Computed properties of LaYNi2C4 (Pmm2)

This crystal was modelled from LaNiC2 (Amm2) by making a 1 + 1 superlattice of La and Y (001) planes (on the ordered crystal's own axes).

PBE: plane-wave DFT, gave the structure
PET-OMat-S: machine-learned potential, relaxed for itself
r2SCAN+rVV10: meta-GGA DFT, relaxed for itself

Computing times, on virtual CPUs of a shared Intel Xeon (Granite Rapids) server
Method | k-points | One run
PBE | 9×8×6 | 2.3 min on 1 CPU
r2SCAN+rVV10 | 9×8×6 | 88 s on 1 CPU
PET-OMat-S | n/a | under 1 s on 1 CPU
One run is the wall time to compute the 8-atom cell from scratch, at fixed geometry with those k-points, plus any analysis of its bands, orbitals and charges, which differs between methods.

The density of states is a broadened average over interpolated bands, and can be 20% or more from the value at the Fermi level itself. The properties listed below are for a state with no moment on Ni. The formation energy's elemental references include diamond-cubic C.

data_LaYNi2C4
_symmetry_space_group_name_H-M 'Pmm2'
_symmetry_Int_Tables_number 25
_cell_length_a 3.806
_cell_length_b 4.547
_cell_length_c 6.088
_cell_angle_alpha 90
_cell_angle_beta 90
_cell_angle_gamma 90
loop_
_atom_site_label
_atom_site_fract_x
_atom_site_fract_y
_atom_site_fract_z
C1 0.5 0.1485 0.7054
C2 0.5 0.3476 0.1925
Ni1 0.5 0.5 0.8888
Ni2 0.5 0 0.3856
Y1 0 0 0.0037
La1 0 0.5 0.4961

Formation energy (eV/atom): PBE gives −0.348, PET-OMat-S gives −0.337, r2SCAN+rVV10 gives −0.425
Volume per atom (Å³): PBE gives 13.17, PET-OMat-S gives 13.11, r2SCAN+rVV10 gives 12.94
Bulk modulus (GPa): PET-OMat-S gives 145
Density of states within 0.4 eV of E_F (states/eV per atom): PBE gives 0.37, r2SCAN+rVV10 gives 0.34

It has no band gap in PBE.

At 0 K, PET-OMat-S finds no imaginary vibration in a supercell of 64 atoms.